Relaxed structures: Hf3ZrN4

In Hf3ZrN4, one Zr atom in 4 was replaced by Mo or Ta. All runs used one cell of 32 atoms, in which the atoms and the lattice relaxed.

Mo substituting for Zr in Hf3ZrN4 (P4/mmm), 1 in 4, relaxed in r2SCAN (VASP):
{"group": "I4/mmm", "cell": {"a": 6.385, "c": 18.08}, "sites": [["Hf", "4d", 0, 0.5, 0.25], ["Hf", "4e", 0, 0, 0.2493], ["Hf", "16m", 0.2485, 0.2485, 0.3776], ["Mo", "2b", 0, 0, 0.5], ["N", "4e", 0, 0, 0.1265], ["N", "4e", 0, 0, 0.3727], ["N", "8f", 0.25, 0.25, 0.25], ["N", "8g", 0, 0.5, 0.1268], ["N", "8h", 0.2478, 0.2478, 0], ["Zr", "2a", 0, 0, 0], ["Zr", "4c", 0, 0.5, 0]]}

Mo substituting for Zr in Hf3ZrN4 (P4/mmm), 1 in 4, relaxed in PBE (VASP):
{"group": "I4/mmm", "cell": {"a": 6.412, "c": 18.151}, "sites": [["Hf", "4d", 0, 0.5, 0.25], ["Hf", "4e", 0, 0, 0.2495], ["Hf", "16m", 0.2486, 0.2486, 0.3773], ["Mo", "2b", 0, 0, 0.5], ["N", "4e", 0, 0, 0.1263], ["N", "4e", 0, 0, 0.3736], ["N", "8f", 0.25, 0.25, 0.25], ["N", "8g", 0, 0.5, 0.1265], ["N", "8h", 0.2488, 0.2488, 0], ["Zr", "2a", 0, 0, 0], ["Zr", "4c", 0, 0.5, 0]]}

Ta substituting for Zr in Hf3ZrN4 (P4/mmm), 1 in 4, relaxed in r2SCAN (VASP):
{"group": "I4/mmm", "cell": {"a": 6.389, "c": 18.079}, "sites": [["Hf", "4d", 0, 0.5, 0.25], ["Hf", "4e", 0, 0, 0.2504], ["Hf", "16m", 0.2493, 0.2493, 0.3766], ["N", "4e", 0, 0, 0.1276], ["N", "4e", 0, 0, 0.375], ["N", "8f", 0.25, 0.25, 0.25], ["N", "8g", 0, 0.5, 0.1268], ["N", "8h", 0.2468, 0.2468, 0.5], ["Ta", "2b", 0, 0, 0.5], ["Zr", "2a", 0, 0, 0], ["Zr", "4c", 0, 0.5, 0]]}

Ta substituting for Zr in Hf3ZrN4 (P4/mmm), 1 in 4, relaxed in PBE (VASP):
{"group": "I4/mmm", "cell": {"a": 6.417, "c": 18.157}, "sites": [["Hf", "4d", 0, 0.5, 0.25], ["Hf", "4e", 0, 0, 0.2505], ["Hf", "16m", 0.2494, 0.2494, 0.3763], ["N", "4e", 0, 0, 0.1273], ["N", "4e", 0, 0, 0.3755], ["N", "8f", 0.25, 0.25, 0.25], ["N", "8g", 0, 0.5, 0.1265], ["N", "8h", 0.2466, 0.2466, 0.5], ["Ta", "2b", 0, 0, 0.5], ["Zr", "2a", 0, 0, 0], ["Zr", "4c", 0, 0.5, 0]]}
